Relaxed structures: MnFePtCo9

Biaxial strain was applied to MnFePtCo9 in the (0001) plane. Positive strain is tensile. The atoms and the rest of the lattice relaxed, so that the only stress is the imposed one.

MnFePtCo9 (P3m1), -2% biaxial strain in the (0001) plane, spin-polarized, relaxed in PBE (VASP):
{"group": "P3m1", "cell": {"a": 4.98, "c": 6.3}, "sites": [["Co", "3d", 0.003, 0.5015, 0.9951], ["Co", "3d", 0.1683, 0.3366, 0.337], ["Co", "3d", 0.3329, 0.1664, 0.6681], ["Fe", "1b", "1/3", "2/3", 0.6679], ["Mn", "1a", 0, 0, 0.0015], ["Pt", "1c", "2/3", "1/3", 0.3298]]}

MnFePtCo9 (P3m1), -1% biaxial strain in the (0001) plane, spin-polarized, relaxed in PBE (VASP):
{"group": "P3m1", "cell": {"a": 5.031, "c": 6.265}, "sites": [["Co", "3d", 0.0033, 0.5017, 0.995], ["Co", "3d", 0.1687, 0.3374, 0.3372], ["Co", "3d", 0.333, 0.1665, 0.6679], ["Fe", "1b", "1/3", "2/3", 0.6681], ["Mn", "1a", 0, 0, 0.0017], ["Pt", "1c", "2/3", "1/3", 0.3297]]}

MnFePtCo9 (P3m1), +1% biaxial strain in the (0001) plane, spin-polarized, relaxed in PBE (VASP):
{"group": "P3m1", "cell": {"a": 5.132, "c": 6.194}, "sites": [["Co", "3d", 0.004, 0.502, 0.995], ["Co", "3d", 0.1694, 0.3388, 0.3374], ["Co", "3d", 0.333, 0.1665, 0.6676], ["Fe", "1b", "1/3", "2/3", 0.6685], ["Mn", "1a", 0, 0, 0.0022], ["Pt", "1c", "2/3", "1/3", 0.3295]]}

MnFePtCo9 (P3m1), +2% biaxial strain in the (0001) plane, spin-polarized, relaxed in PBE (VASP):
{"group": "P3m1", "cell": {"a": 5.183, "c": 6.158}, "sites": [["Co", "3d", 0.0045, 0.5022, 0.9949], ["Co", "3d", 0.1696, 0.3393, 0.3375], ["Co", "3d", 0.3327, 0.1663, 0.6675], ["Fe", "1b", "1/3", "2/3", 0.6685], ["Mn", "1a", 0, 0, 0.0025], ["Pt", "1c", "2/3", "1/3", 0.3294]]}

MnFePtCo9 (P3m1), +2% biaxial strain in the (0001) plane, other dimensions held, spin-polarized, relaxed in PBE (VASP):
{"group": "P3m1", "cell": {"a": 5.183, "c": 6.23}, "sites": [["Co", "3d", 0.0039, 0.5019, 0.9951], ["Co", "3d", 0.1698, 0.3397, 0.3379], ["Co", "3d", 0.3335, 0.1667, 0.6669], ["Fe", "1b", "1/3", "2/3", 0.6691], ["Mn", "1a", 0, 0, 0.0021], ["Pt", "1c", "2/3", "1/3", 0.3291]]}
